Computed properties of VHfNbO6 (Cm)

VHfNbO6 was built from VTiNbO6 (Cm; itself made from TiO2 by substitution) by replacing Ti by Hf.

Method
PBE: plane-wave DFT (VASP), gave the structure
PET-OMat-S: machine-learned potential, relaxed for itself

Computing times, on virtual CPUs of a shared server
Method | k-points | One run
PBE (VASP) | 10×7×10 | 2.9 min on 16 CPUs
PET-OMat-S | n/a | under 1 s on 1 CPU
One run is the wall time to compute the 9-atom cell from scratch, at fixed geometry with those k-points, plus any analysis of its bands, orbitals and charges, which differs between methods.

PBE often misses the gap of magnetic compounds like this one. The spins were started parallel, and another order may lie lower.

Properties
Formation energy (eV/atom): PBE gives −2.785
Spin moment per atom (μB): PBE gives 0.22
Volume per atom (Å³): PBE gives 12.52, PET-OMat-S gives 12.85

It has no band gap in PBE.

Stability
At 0 K, PET-OMat-S finds it unstable, with imaginary vibration at the zone centre (down to 89i cm⁻¹).

Structure
data_VHfNbO6
_symmetry_space_group_name_H-M 'Cm'
_symmetry_Int_Tables_number 8
_cell_length_a 14.636
_cell_length_b 3.142
_cell_length_c 4.9
_cell_angle_alpha 90
_cell_angle_beta 90.79
_cell_angle_gamma 90
loop_
_atom_site_label
_atom_site_fract_x
_atom_site_fract_y
_atom_site_fract_z
O1 0.4359 0 0.6953
O2 0.7737 0 0.8112
O3 0.1006 0 0.8095
O4 0.8978 0 0.1834
O5 0.2224 0 0.1996
O6 0.5661 0 0.3078
Hf1 0.9937 0 0.492
V1 0.3463 0 0.9925
Nb1 0.6634 0 0.0087

Hf has 6 O at 2.05 to 2.19 Å; Nb has 6 O at 1.89 to 2.06 Å; V has 6 O at 1.97 to 2.09 Å.